Relaxed structures: VN

In VN, every V atom was replaced by Cr, Fe or Nb. Each began in the structure of VN, and the atoms and the lattice relaxed within its symmetry.

FeN (Fm-3m), spin-polarized, not the ground state, unstable to distortion according to a learned potential, relaxed in PBE (VASP) (doubtful):
{"group": "Fm-3m", "cell": {"a": 4.041}, "sites": [["Fe", "4a", 0, 0, 0], ["N", "4b", 0, 0, 0.5]]}

CrN (Fm-3m), held on the lattice of VN, spin-polarized, relaxed in PBE (VASP):
{"group": "Fm-3m", "cell": {"a": 4.12}, "sites": [["Cr", "4a", 0, 0, 0], ["N", "4b", 0, 0, 0.5]]}
